Relaxed structures: Y5CS5

One point defect at a time was put into Y5CS5: Y vacancy (site 2 of 3); Y vacancy (site 3 of 3); C interstitial. The perfect cell has 33 atoms. Its lattice was held, and the atoms relaxed.

Y5CS5 (P-1), relaxed in r2SCAN:
{"group": "P-1", "cell": {"a": 5.45, "b": 6.723, "c": 7.668, "alpha": 73.08, "beta": 90.0, "gamma": 66.09}, "sites": [["C", "1d", 0.5, 0, 0], ["S", "1f", 0.5, 0, 0.5], ["S", "2i", 0.1692, 0.6618, 0.8369], ["S", "2i", 0.176, 0.6481, 0.3306], ["Y", "1a", 0, 0, 0], ["Y", "2i", 0.3453, 0.3093, 0.6856], ["Y", "2i", 0.3508, 0.2982, 0.1611]]}

Y5CS5 (P-1), relaxed in PBEsol:
{"group": "P-1", "cell": {"a": 5.388, "b": 6.637, "c": 7.575, "alpha": 106.95, "beta": 90.0, "gamma": 113.95}, "sites": [["C", "1d", 0.5, 0, 0], ["S", "1f", 0.5, 0, 0.5], ["S", "2i", 0.1675, 0.3352, 0.8339], ["S", "2i", 0.1751, 0.3501, 0.332], ["Y", "1a", 0, 0, 0], ["Y", "2i", 0.3448, 0.6895, 0.6847], ["Y", "2i", 0.3495, 0.6987, 0.1606]]}

A neutral Y vacancy (site 2 of 3) in Y5CS5 (P-1), 33-atom cell, relaxed in r2SCAN:
32
Lattice="3.7087 -2.7249 7.267 -2.437 5.4498 7.2704 -6.1457 -8.1747 0.0034" pbc="T T T"
Y -2.211 -2.753 1.158
S -4.789 -8.196 2.291
Y -4.96 -5.5 2.381
S -1.221 -2.735 3.622
S -1.24 2.681 3.633
S -3.825 -5.366 4.939
S -3.891 0.018 4.904
Y -3.577 -2.725 5.003
Y -6.312 -5.51 6.056
S 0.021 -5.452 6.099
S -6.119 -2.725 6.073
Y -0.186 -2.685 6.07
S -0.006 0 6.116
Y -2.439 5.325 7.221
Y -2.439 -5.639 7.278
C -2.434 -2.559 7.258
Y -2.431 -0.093 7.267
C -2.463 2.821 7.265
C -2.314 -7.996 7.563
Y 1.577 -0.02 8.342
S -4.917 -5.462 8.443
S 1.243 -2.733 8.42
S -4.934 0.001 8.393
Y -4.691 -2.723 8.493
Y -1.317 -2.716 9.569
S -1.009 0.024 9.646
Y -1.263 2.773 9.62
S -1.011 -5.419 9.671
S -3.605 -2.705 10.825
S -0.141 2.677 12.144
Y 0.126 0.007 12.216
Y -2.85 -2.739 13.33

A neutral Y vacancy (site 2 of 3) in Y5CS5 (P-1), 33-atom cell, relaxed in PBEsol:
32
Lattice="3.6568 -2.6941 7.1754 -2.4086 5.3883 7.1817 -6.0654 -8.0824 0.0062" pbc="T T T"
Y -2.197 -2.723 1.142
S -4.728 -8.103 2.286
Y -4.89 -5.437 2.359
S -1.209 -2.712 3.579
S -1.224 2.647 3.586
S -3.839 0.019 4.84
S -3.769 -5.323 4.873
Y -3.535 -2.7 4.933
Y -6.223 -5.446 5.99
S 0.012 -5.39 6.004
S -6.048 -2.697 5.98
Y -0.173 -2.661 6
S -0.003 -0.002 6.014
Y -2.41 5.275 7.138
Y -2.408 -5.556 7.194
C -2.406 -2.536 7.169
Y -2.401 -0.088 7.173
C -2.432 2.791 7.18
C -2.29 -7.908 7.465
Y 1.533 -0.02 8.237
S 1.227 -2.704 8.339
S -4.864 -0.001 8.305
S -4.848 -5.403 8.361
Y -4.646 -2.697 8.379
Y -1.304 -2.687 9.461
S -1.007 0.024 9.531
Y -1.254 2.736 9.494
S -1.015 -5.362 9.56
S -3.581 -2.666 10.7
S -0.135 2.669 11.988
Y 0.115 0.014 12.057
Y -2.795 -2.709 13.169

A neutral Y vacancy (site 3 of 3) in Y5CS5 (P-1), 33-atom cell, relaxed in r2SCAN:
32
Lattice="3.7087 -2.7249 7.267 -2.437 5.4498 7.2704 -6.1457 -8.1747 0.0034" pbc="T T T"
Y -2.249 -2.729 1.199
Y -4.962 -5.487 2.272
S -4.908 -8.188 2.469
S -1.222 -2.738 3.629
S -1.209 2.699 3.646
Y -3.543 -8.176 4.885
S -3.814 -5.443 4.887
S -3.808 -0.015 4.87
Y -3.585 -2.709 5.107
S 0.058 -5.454 6.094
Y -6.331 -5.403 6.135
S -6.146 -2.736 6.064
Y -0.164 -2.712 6.07
S 0.058 0.015 6.103
C -2.227 -2.847 7.138
Y -2.402 -10.795 7.298
C -2.422 -8.35 7.302
Y -2.47 -5.234 7.296
Y -2.477 0.064 7.295
C -2.436 2.612 7.261
S -4.925 -5.498 8.443
S 1.206 -2.725 8.449
S -4.922 0.046 8.436
Y 1.509 0.012 8.435
Y -1.505 -2.717 9.484
Y -1.264 2.766 9.561
S -1.076 -5.447 9.674
S -1.057 -0.016 9.666
S -3.686 -2.64 10.948
S -0.063 2.7 12.118
Y 0.157 -0.015 12.254
Y -2.637 -2.764 13.361

A neutral Y vacancy (site 3 of 3) in Y5CS5 (P-1), 33-atom cell, relaxed in PBEsol:
32
Lattice="3.6568 -2.6941 7.1754 -2.4086 5.3883 7.1817 -6.0654 -8.0824 0.0062" pbc="T T T"
Y -2.233 -2.704 1.181
Y -4.897 -5.422 2.255
S -4.849 -8.095 2.446
S -1.209 -2.709 3.587
S -1.195 2.663 3.602
Y -3.51 -8.08 4.834
S -3.756 -5.381 4.819
S -3.753 -0.016 4.794
Y -3.547 -2.68 5.03
S 0.043 -5.391 5.999
S -6.073 -2.702 5.985
Y -0.147 -2.68 6.001
S 0.043 0.017 6.011
Y -6.24 -5.342 6.066
C -2.201 -2.816 7.053
Y -2.382 -10.686 7.21
C -2.398 -8.246 7.208
Y -2.435 -5.191 7.206
Y -2.445 0.059 7.201
C -2.411 2.581 7.173
S -4.857 0.027 8.344
Y 1.47 0.02 8.329
S -4.857 -5.417 8.359
S 1.192 -2.694 8.368
Y -1.467 -2.686 9.381
Y -1.252 2.732 9.454
S -1.073 -5.39 9.568
S -1.055 -0.014 9.555
S -3.649 -2.595 10.799
S -0.054 2.671 11.962
Y 0.141 -0.012 12.095
Y -2.6 -2.728 13.191

A neutral C interstitial in Y5CS5 (P-1), 33-atom cell, relaxed in r2SCAN:
{"group": "P-1", "cell": {"a": 8.602, "b": 9.407, "c": 10.227, "alpha": 72.11, "beta": 89.68, "gamma": 69.04}, "sites": [["C", "2i", 0.042, 0.4586, 0.4583], ["C", "2i", 0.3415, 0.1584, 0.1587], ["S", "1e", 0.5, 0.5, 0], ["S", "2i", 0.0523, 0.6119, 0.1055], ["S", "2i", 0.119, 0.7139, 0.7358], ["S", "2i", 0.1667, 0.8322, 0.3323], ["S", "2i", 0.2111, 0.9606, 0.9307], ["S", "2i", 0.2853, 0.0517, 0.5567], ["S", "2i", 0.3821, 0.2806, 0.7739], ["S", "2i", 0.4609, 0.3772, 0.3984], ["Y", "1d", 0.5, 0, 0], ["Y", "2i", 0.0746, 0.1101, 0.1157], ["Y", "2i", 0.0927, 0.25, 0.6977], ["Y", "2i", 0.1784, 0.3237, 0.3232], ["Y", "2i", 0.2376, 0.4246, 0.9617], ["Y", "2i", 0.2526, 0.5559, 0.5479], ["Y", "2i", 0.4031, 0.7795, 0.7836], ["Y", "2i", 0.4303, 0.9064, 0.3713]]}

A neutral C interstitial in Y5CS5 (P-1), 33-atom cell, relaxed in PBEsol:
{"group": "P-1", "cell": {"a": 8.492, "b": 9.296, "c": 10.105, "alpha": 72.08, "beta": 89.76, "gamma": 69.06}, "sites": [["C", "2i", 0.0421, 0.4585, 0.458], ["C", "2i", 0.3419, 0.1582, 0.1586], ["S", "1e", 0.5, 0.5, 0], ["S", "2i", 0.0549, 0.6122, 0.1064], ["S", "2i", 0.1181, 0.7156, 0.7339], ["S", "2i", 0.1669, 0.8321, 0.3323], ["S", "2i", 0.2117, 0.9586, 0.9321], ["S", "2i", 0.2823, 0.0518, 0.5559], ["S", "2i", 0.3845, 0.281, 0.7744], ["S", "2i", 0.4595, 0.3794, 0.3971], ["Y", "1d", 0.5, 0, 0], ["Y", "2i", 0.0737, 0.1102, 0.1152], ["Y", "2i", 0.0945, 0.2479, 0.6997], ["Y", "2i", 0.1799, 0.3222, 0.3216], ["Y", "2i", 0.236, 0.4257, 0.9603], ["Y", "2i", 0.2542, 0.556, 0.5486], ["Y", "2i", 0.4023, 0.7797, 0.7834], ["Y", "2i", 0.432, 0.9055, 0.3724]]}
